Relaxed structures: WMo7N8

The amount of B in WMo7N8 was varied, by putting it in place of one N atom (site 4 of 4) in cells of 64 and 16 atoms. In each cell the atoms and the lattice relaxed.

B substituting for N (site 4 of 4) in WMo7N8 (P-6m2), 3.12% B, relaxed in PBEsol:
{"group": "P3m1", "cell": {"a": 5.675, "c": 22.648}, "sites": [["B", "1a", 0, 0, 0.4386], ["Mo", "1c", "2/3", "1/3", 0.1263], ["Mo", "1c", "2/3", "1/3", 0.2506], ["Mo", "1c", "2/3", "1/3", 0.3751], ["Mo", "1c", "2/3", "1/3", 0.4997], ["Mo", "1c", "2/3", "1/3", 0.6248], ["Mo", "1c", "2/3", "1/3", 0.7495], ["Mo", "1c", "2/3", "1/3", 0.8737], ["Mo", "3d", 0.1666, 0.3333, 0.2502], ["Mo", "3d", 0.1667, 0.3333, 0.7497], ["Mo", "3d", 0.1667, 0.3333, 0.8737], ["Mo", "3d", 0.1667, 0.3334, 0.1262], ["Mo", "3d", 0.1668, 0.3336, 0.625], ["Mo", "3d", 0.1679, 0.3358, 0.5005], ["Mo", "3d", 0.1681, 0.3361, 0.3752], ["N", "1a", 0, 0, 0.0593], ["N", "1a", 0, 0, 0.5602], ["N", "1a", 0, 0, 0.9405], ["N", "1b", "1/3", "2/3", 0.1892], ["N", "1b", "1/3", "2/3", 0.3082], ["N", "1b", "1/3", "2/3", 0.6894], ["N", "1b", "1/3", "2/3", 0.8104], ["N", "3d", 0.0001, 0.5, 0.9405], ["N", "3d", 0.002, 0.501, 0.4398], ["N", "3d", 0.3329, 0.1664, 0.6896], ["N", "3d", 0.3331, 0.1666, 0.311], ["N", "3d", 0.3335, 0.1667, 0.8105], ["N", "3d", 0.3337, 0.1669, 0.1896], ["N", "3d", 0.5, 0, 0.0594], ["N", "3d", 0.502, 0.0041, 0.5609], ["W", "1c", "2/3", "1/3", 0], ["W", "3d", 0.1667, 0.3333, 0.9999]]}

B substituting for N (site 4 of 4) in WMo7N8 (P-6m2), 12.5% B, relaxed in PBEsol:
16
Lattice="2.4645 1.4229 0 -2.4645 1.4229 0 0 0 22.786" pbc="T T T"
N 0.821 1.423 1.326
Mo 0 0 2.849
N -0.821 1.423 4.264
Mo 0 0 5.653
N -0.821 1.423 6.994
Mo 0 0 8.5
B 0.821 1.423 9.993
Mo 0 0 11.465
N 0.821 1.423 12.874
Mo 0 0 14.286
N -0.821 1.423 15.762
Mo 0 0 17.11
N -0.821 1.423 18.49
Mo 0 0 19.916
N 0.821 1.423 21.427
W 0 0 22.772
